Relaxed structures: Si

In pure Si, one Si atom in 32 (site 2 of 2) was replaced by C, Ge or Sb. All runs used one cell of 32 atoms, in which the atoms and the lattice relaxed.

Si (R-3), relaxed in r2SCAN (VASP):
{"group": "R-3", "cell": {"a": 9.426, "c": 5.661}, "sites": [["Si", "6c", 0, 0, 0.2873], ["Si", "18f", 0.0352, 0.7683, 0.2509]]}

C substituting for Si (site 2 of 2) in Si (R-3), 1 in 32, relaxed in r2SCAN (VASP):
{"group": "R3", "cell": {"a": 9.263, "c": 22.615}, "sites": [["C", "3a", 0, 0, 0.1711], ["Si", "3a", 0, 0, 0.0825], ["Si", "3a", 0, 0, 0.3237], ["Si", "3a", 0, 0, 0.4303], ["Si", "3a", 0, 0, 0.5725], ["Si", "3a", 0, 0, 0.6785], ["Si", "3a", 0, 0, 0.8221], ["Si", "3a", 0, 0, 0.9273], ["Si", "9b", 0.027, 0.2632, 0.0621], ["Si", "9b", 0.0334, 0.2676, 0.8128], ["Si", "9b", 0.0338, 0.2705, 0.312], ["Si", "9b", 0.0492, 0.2714, 0.5628], ["Si", "9b", 0.0809, 0.6782, 0.602], ["Si", "9b", 0.0961, 0.698, 0.3549], ["Si", "9b", 0.1025, 0.7094, 0.106], ["Si", "9b", 0.1382, 0.7001, 0.8513]]}

C substituting for Si (site 2 of 2) in Si (R-3), 1 in 32, relaxed in PBEsol (VASP):
{"group": "R3", "cell": {"a": 9.208, "c": 22.359}, "sites": [["C", "3a", 0, 0, 0.1721], ["Si", "3a", 0, 0, 0.0825], ["Si", "3a", 0, 0, 0.3232], ["Si", "3a", 0, 0, 0.4316], ["Si", "3a", 0, 0, 0.5716], ["Si", "3a", 0, 0, 0.6792], ["Si", "3a", 0, 0, 0.821], ["Si", "3a", 0, 0, 0.928], ["Si", "9b", 0.0251, 0.2615, 0.0596], ["Si", "9b", 0.0348, 0.2677, 0.8109], ["Si", "9b", 0.0364, 0.2716, 0.3097], ["Si", "9b", 0.0544, 0.2736, 0.5611], ["Si", "9b", 0.078, 0.6725, 0.6037], ["Si", "9b", 0.0945, 0.6956, 0.3572], ["Si", "9b", 0.1044, 0.7121, 0.1082], ["Si", "9b", 0.1408, 0.6995, 0.8532]]}

Ge substituting for Si (site 2 of 2) in Si (R-3), 1 in 32, relaxed in r2SCAN (VASP):
{"group": "R3", "cell": {"a": 9.441, "c": 22.662}, "sites": [["Ge", "3a", 0, 0, 0.179], ["Si", "3a", 0, 0, 0.0703], ["Si", "3a", 0, 0, 0.322], ["Si", "3a", 0, 0, 0.4281], ["Si", "3a", 0, 0, 0.5719], ["Si", "3a", 0, 0, 0.6782], ["Si", "3a", 0, 0, 0.822], ["Si", "3a", 0, 0, 0.9285], ["Si", "9b", 0.034, 0.2666, 0.5628], ["Si", "9b", 0.0344, 0.2663, 0.8127], ["Si", "9b", 0.0349, 0.2663, 0.3128], ["Si", "9b", 0.0355, 0.267, 0.0627], ["Si", "9b", 0.098, 0.7032, 0.8538], ["Si", "9b", 0.1017, 0.7014, 0.1037], ["Si", "9b", 0.1022, 0.7024, 0.3539], ["Si", "9b", 0.1031, 0.7037, 0.6042]]}

Ge substituting for Si (site 2 of 2) in Si (R-3), 1 in 32, relaxed in PBEsol (VASP):
{"group": "R3", "cell": {"a": 9.394, "c": 22.415}, "sites": [["Ge", "3a", 0, 0, 0.1796], ["Si", "3a", 0, 0, 0.069], ["Si", "3a", 0, 0, 0.3213], ["Si", "3a", 0, 0, 0.4292], ["Si", "3a", 0, 0, 0.571], ["Si", "3a", 0, 0, 0.6792], ["Si", "3a", 0, 0, 0.8211], ["Si", "3a", 0, 0, 0.9294], ["Si", "9b", 0.0341, 0.2661, 0.5608], ["Si", "9b", 0.0344, 0.2656, 0.8106], ["Si", "9b", 0.0352, 0.2658, 0.3109], ["Si", "9b", 0.0361, 0.2668, 0.0609], ["Si", "9b", 0.099, 0.7041, 0.8558], ["Si", "9b", 0.1023, 0.7016, 0.1057], ["Si", "9b", 0.103, 0.7029, 0.3558], ["Si", "9b", 0.1042, 0.7044, 0.6062]]}

Sb substituting for Si (site 2 of 2) in Si (R-3), 1 in 32, relaxed in r2SCAN (VASP):
{"group": "R3", "cell": {"a": 9.508, "c": 22.711}, "sites": [["Sb", "3a", 0, 0, 0.1849], ["Si", "3a", 0, 0, 0.0668], ["Si", "3a", 0, 0, 0.3216], ["Si", "3a", 0, 0, 0.4278], ["Si", "3a", 0, 0, 0.5717], ["Si", "3a", 0, 0, 0.6782], ["Si", "3a", 0, 0, 0.822], ["Si", "3a", 0, 0, 0.9293], ["Si", "9b", 0.0287, 0.2646, 0.5633], ["Si", "9b", 0.0304, 0.2641, 0.8129], ["Si", "9b", 0.0342, 0.2654, 0.3138], ["Si", "9b", 0.0375, 0.2685, 0.0637], ["Si", "9b", 0.0816, 0.7074, 0.8523], ["Si", "9b", 0.1009, 0.697, 0.1021], ["Si", "9b", 0.1039, 0.7029, 0.353], ["Si", "9b", 0.1089, 0.7106, 0.6048]]}

Sb substituting for Si (site 2 of 2) in Si (R-3), 1 in 32, relaxed in PBEsol (VASP):
{"group": "R3", "cell": {"a": 9.457, "c": 22.481}, "sites": [["Sb", "3a", 0, 0, 0.1832], ["Si", "3a", 0, 0, 0.0638], ["Si", "3a", 0, 0, 0.3227], ["Si", "3a", 0, 0, 0.4301], ["Si", "3a", 0, 0, 0.5708], ["Si", "3a", 0, 0, 0.679], ["Si", "3a", 0, 0, 0.8217], ["Si", "3a", 0, 0, 0.9305], ["Si", "9b", 0.0279, 0.2624, 0.8108], ["Si", "9b", 0.0282, 0.2635, 0.5616], ["Si", "9b", 0.033, 0.2638, 0.3118], ["Si", "9b", 0.0379, 0.2682, 0.0619], ["Si", "9b", 0.0834, 0.7102, 0.8541], ["Si", "9b", 0.1012, 0.6974, 0.104], ["Si", "9b", 0.1054, 0.7046, 0.3548], ["Si", "9b", 0.1099, 0.7118, 0.607]]}
